Relaxed structures: GaAl3B2As6

In GaAl3B2As6, every As atom was replaced by P or Sb. Each began in the structure of GaAl3B2As6, and the atoms and the lattice relaxed within its symmetry.

GaAl3B2As6 (P3m1), relaxed in PBEsol (VASP):
{"group": "P3m1", "cell": {"a": 3.803, "c": 18.882}, "sites": [["Al", "1a", 0, 0, 0.315], ["Al", "1b", "1/3", "2/3", 0.4941], ["Al", "1c", "2/3", "1/3", 0.6732], ["As", "1a", 0, 0, 0.1843], ["As", "1a", 0, 0, 0.7225], ["As", "1b", "1/3", "2/3", 0.3648], ["As", "1b", "1/3", "2/3", 0.8992], ["As", "1c", "2/3", "1/3", 0.0422], ["As", "1c", "2/3", "1/3", 0.5438], ["B", "1b", "1/3", "2/3", 0.0088], ["B", "1c", "2/3", "1/3", 0.1513], ["Ga", "1a", 0, 0, 0.8508]]}

GaAl3B2As6 (P3m1), relaxed in r2SCAN+D3(BJ) (our DFT code):
{"group": "P3m1", "cell": {"a": 3.796, "c": 18.78}, "sites": [["Al", "1a", 0, 0, 0.3161], ["Al", "1b", "1/3", "2/3", 0.4945], ["Al", "1c", "2/3", "1/3", 0.673], ["As", "1a", 0, 0, 0.1855], ["As", "1a", 0, 0, 0.7216], ["As", "1b", "1/3", "2/3", 0.3652], ["As", "1b", "1/3", "2/3", 0.8983], ["As", "1c", "2/3", "1/3", 0.0422], ["As", "1c", "2/3", "1/3", 0.5436], ["B", "1b", "1/3", "2/3", 0.0082], ["B", "1c", "2/3", "1/3", 0.1516], ["Ga", "1a", 0, 0, 0.8502]]}

GaAl3B2P6 (P3m1), relaxed in PBEsol (VASP):
{"group": "P3m1", "cell": {"a": 3.638, "c": 18.148}, "sites": [["Al", "1a", 0, 0, 0.313], ["Al", "1b", "1/3", "2/3", 0.4933], ["Al", "1c", "2/3", "1/3", 0.6737], ["B", "1b", "1/3", "2/3", 0.0093], ["B", "1c", "2/3", "1/3", 0.15], ["Ga", "1a", 0, 0, 0.8523], ["P", "1a", 0, 0, 0.1823], ["P", "1a", 0, 0, 0.7242], ["P", "1b", "1/3", "2/3", 0.3639], ["P", "1b", "1/3", "2/3", 0.9014], ["P", "1c", "2/3", "1/3", 0.0425], ["P", "1c", "2/3", "1/3", 0.5442]]}

GaAl3B2P6 (P3m1), relaxed in r2SCAN+D3(BJ) (our DFT code):
{"group": "P3m1", "cell": {"a": 3.641, "c": 18.089}, "sites": [["Al", "1a", 0, 0, 0.3141], ["Al", "1b", "1/3", "2/3", 0.4938], ["Al", "1c", "2/3", "1/3", 0.6735], ["B", "1b", "1/3", "2/3", 0.0087], ["B", "1c", "2/3", "1/3", 0.1502], ["Ga", "1a", 0, 0, 0.8517], ["P", "1a", 0, 0, 0.1835], ["P", "1a", 0, 0, 0.7232], ["P", "1b", "1/3", "2/3", 0.3642], ["P", "1b", "1/3", "2/3", 0.9005], ["P", "1c", "2/3", "1/3", 0.0426], ["P", "1c", "2/3", "1/3", 0.5439]]}

GaAl3B2Sb6 (P3m1), relaxed in PBEsol (VASP):
{"group": "P3m1", "cell": {"a": 4.131, "c": 20.524}, "sites": [["Al", "1a", 0, 0, 0.3144], ["Al", "1b", "1/3", "2/3", 0.4936], ["Al", "1c", "2/3", "1/3", 0.673], ["B", "1b", "1/3", "2/3", 0.0098], ["B", "1c", "2/3", "1/3", 0.1523], ["Ga", "1a", 0, 0, 0.8506], ["Sb", "1a", 0, 0, 0.1843], ["Sb", "1a", 0, 0, 0.723], ["Sb", "1b", "1/3", "2/3", 0.3646], ["Sb", "1b", "1/3", "2/3", 0.8987], ["Sb", "1c", "2/3", "1/3", 0.0418], ["Sb", "1c", "2/3", "1/3", 0.5438]]}

GaAl3B2Sb6 (P3m1), relaxed in r2SCAN+D3(BJ) (our DFT code):
{"group": "P3m1", "cell": {"a": 4.128, "c": 20.439}, "sites": [["Al", "1a", 0, 0, 0.3157], ["Al", "1b", "1/3", "2/3", 0.4944], ["Al", "1c", "2/3", "1/3", 0.673], ["B", "1b", "1/3", "2/3", 0.0089], ["B", "1c", "2/3", "1/3", 0.1523], ["Ga", "1a", 0, 0, 0.85], ["Sb", "1a", 0, 0, 0.1855], ["Sb", "1a", 0, 0, 0.7221], ["Sb", "1b", "1/3", "2/3", 0.3652], ["Sb", "1b", "1/3", "2/3", 0.8975], ["Sb", "1c", "2/3", "1/3", 0.0416], ["Sb", "1c", "2/3", "1/3", 0.5438]]}

GaAl3B2P6 (P3m1), held on the lattice of GaAl3B2As6, relaxed in r2SCAN (our DFT code):
{"group": "P3m1", "cell": {"a": 3.814, "c": 18.853}, "sites": [["Al", "1a", 0, 0, 0.3158], ["Al", "1b", "1/3", "2/3", 0.4951], ["Al", "1c", "2/3", "1/3", 0.6745], ["B", "1b", "1/3", "2/3", 0.0069], ["B", "1c", "2/3", "1/3", 0.1486], ["Ga", "1a", 0, 0, 0.8526], ["P", "1a", 0, 0, 0.184], ["P", "1a", 0, 0, 0.7224], ["P", "1b", "1/3", "2/3", 0.3641], ["P", "1b", "1/3", "2/3", 0.9], ["P", "1c", "2/3", "1/3", 0.0426], ["P", "1c", "2/3", "1/3", 0.5434]]}

GaAl3B2P6 (P3m1), held on the lattice of GaAl3B2As6, relaxed in PBEsol (VASP):
{"group": "P3m1", "cell": {"a": 3.803, "c": 18.882}, "sites": [["Al", "1a", 0, 0, 0.3148], ["Al", "1b", "1/3", "2/3", 0.4947], ["Al", "1c", "2/3", "1/3", 0.6748], ["B", "1b", "1/3", "2/3", 0.0074], ["B", "1c", "2/3", "1/3", 0.1482], ["Ga", "1a", 0, 0, 0.8533], ["P", "1a", 0, 0, 0.1828], ["P", "1a", 0, 0, 0.7233], ["P", "1b", "1/3", "2/3", 0.3637], ["P", "1b", "1/3", "2/3", 0.901], ["P", "1c", "2/3", "1/3", 0.0425], ["P", "1c", "2/3", "1/3", 0.5437]]}

GaAl3B2P6 (P3m1), held on the lattice of GaAl3B2As6, relaxed in r2SCAN+D3(BJ) (our DFT code):
{"group": "P3m1", "cell": {"a": 3.796, "c": 18.781}, "sites": [["Al", "1a", 0, 0, 0.3156], ["Al", "1b", "1/3", "2/3", 0.495], ["Al", "1c", "2/3", "1/3", 0.6744], ["B", "1b", "1/3", "2/3", 0.007], ["B", "1c", "2/3", "1/3", 0.1487], ["Ga", "1a", 0, 0, 0.8525], ["P", "1a", 0, 0, 0.184], ["P", "1a", 0, 0, 0.7225], ["P", "1b", "1/3", "2/3", 0.3641], ["P", "1b", "1/3", "2/3", 0.9], ["P", "1c", "2/3", "1/3", 0.0426], ["P", "1c", "2/3", "1/3", 0.5435]]}
